Relaxed structures: Sc3URe8

One point defect at a time was put into Sc3URe8: Re vacancy (site 3 of 4); Re-on-Sc antisite (next to 12 Re, 1 Sc and 3 U); U-on-Sc antisite (next to 12 Re and 4 Sc). The perfect cell has 36 atoms. In each cell the atoms and the lattice relaxed.

A neutral Re vacancy (site 3 of 4) in Sc3URe8 (P3m1), 36-atom cell, spin-polarized, relaxed in PBEsol:
35
Lattice="-8.5451 0.0134 0.0078 0.0166 -7.8426 -4.5279 -0.0083 -0.0066 9.0673" pbc="T T T"
Re -6.346 -7.831 -2.98
Sc -0.507 -7.825 -1.561
Sc -3.724 -7.82 -1.521
Re -2.141 -5.21 -1.541
Sc -0.515 -2.652 -1.465
Sc -3.733 -2.615 -1.48
Re -6.372 -6.565 -0.773
Re -6.355 -3.884 -0.76
Re -6.38 -1.34 -0.767
Re 0.002 -5.269 0.008
Re -4.216 -5.246 0.02
Re -2.156 -6.621 0.8
Re -2.139 -3.871 0.802
Re -2.15 -1.327 0.79
Sc -4.862 -7.822 1.531
U -8.033 -2.616 1.547
Sc -4.795 -2.6 1.528
Re -6.387 -5.229 1.567
Sc -0.557 -5.253 3.015
Sc -3.722 -5.223 3.032
Re -2.163 -2.567 3.057
Re -6.387 -6.494 3.759
Re -6.331 -3.939 3.773
Re -6.362 -1.242 3.776
Re -4.209 -2.612 4.54
Re -0.004 -2.643 4.522
Re -2.139 -6.479 5.317
Re -2.163 -3.873 5.32
U -8.033 -5.205 6.032
U -8.23 -0.083 6
Sc -4.795 -5.214 6.056
Re -6.362 -2.588 6.107
Re -2.173 -0.012 7.465
Re -4.232 0 9.045
Re -0.015 -0.022 9.032

A neutral Re-on-Sc antisite (next to 12 Re, 1 Sc and 3 U) in Sc3URe8 (P3m1), 36-atom cell, spin-polarized, relaxed in PBEsol:
{"group": "P31m", "cell": {"a": 9.054, "c": 8.609}, "sites": [["Re", "1a", 0, 0, 0.0853], ["Re", "3c", 0, 0.4944, 0.2523], ["Re", "3c", 0, 0.6669, 0.497], ["Re", "3c", 0, 0.668, 0.9968], ["Re", "3c", 0, 0.8382, 0.7451], ["Re", "6d", 0.1622, 0.3313, 0.2511], ["Re", "6d", 0.1701, 0.6628, 0.7459], ["Sc", "1a", 0, 0, 0.4393], ["Sc", "2b", "1/3", "2/3", 0.063], ["Sc", "2b", "1/3", "2/3", 0.4353], ["Sc", "3c", 0, 0.332, 0.5632], ["U", "3c", 0, 0.3176, 0.9444]]}
